Pt10InGa5 (P2/m)

Pt10InGa5 was modelled from Pt5Al3 (Pbam) by replacing Al by Ga, then replacing 16.7% of the Ga by In in an ordered pattern.

We optimised the atoms and lattice with plane-wave r2SCAN, keeping the symmetry. For comparison we relaxed it with the hybrid HSE06 and the machine-learned potential PET-OMat-S.

Computing times, on virtual CPUs of a shared AMD EPYC server
Method | k-points | One run
r2SCAN | 6×3×8 | 1.9 min on 2 CPUs
HSE06 | 6×3×8 | 67 s on 12 CPUs
PET-OMat-S | n/a | under 1 s on 1 CPU
One run is the wall time to compute the 16-atom cell from scratch, at fixed geometry with those k-points, plus any analysis of its bands, orbitals and charges, which differs between methods.

HSE06 tends to make a metal's bands too wide and its moments too large, so a GGA is often nearer to measurement. The density of states is a broadened average over interpolated bands, and can be 20% or more from the value at the Fermi level itself.

The crystal is monoclinic (P2/m). Its primitive cell in POSCAR format:
Pt10InGa5
1.0
0 5.5801 0.0467
0 0.0925 11.1806
3.929 0 0
In Ga Pt
1 5 10
Direct
0 0.5 0
0.5 0 0
0.1727 0.8609 0.5
0.8273 0.1391 0.5
0.6809 0.6486 0.5
0.3191 0.3514 0.5
0 0 0
0.5 0.5 0
0.069 0.261 0
0.931 0.739 0
0.5645 0.2225 0
0.4355 0.7775 0
0.2344 0.6252 0.5
0.7656 0.3748 0.5
0.711 0.8964 0.5
0.289 0.1036 0.5

Property | r2SCAN | HSE06 | PET-OMat-S
Formation energy (eV/atom) | −0.557 | −0.705 | −0.513
Volume per atom (Å³) | 15.32 | 15.25 | 15.75
Bulk modulus (GPa) | 188 | n/a | 169
Density of states within 0.4 eV of E_F (states/eV per atom) | 0.27 | 0.22 | n/a
Shear modulus (GPa) | 50 | n/a | 49
Debye temperature from elasticity (K) | 236 | n/a | 236

It has no band gap in r2SCAN. It has none in HSE06 either.

At 0 K, PBEsol in a DFT program finds no imaginary vibration at the zone centre, though PET-OMat-S finds a vibration that is very soft or unstable. Its r2SCAN energy of mixing from Pt5Ga3 and Pt5In3 in the Pbam structure is +19 meV/atom.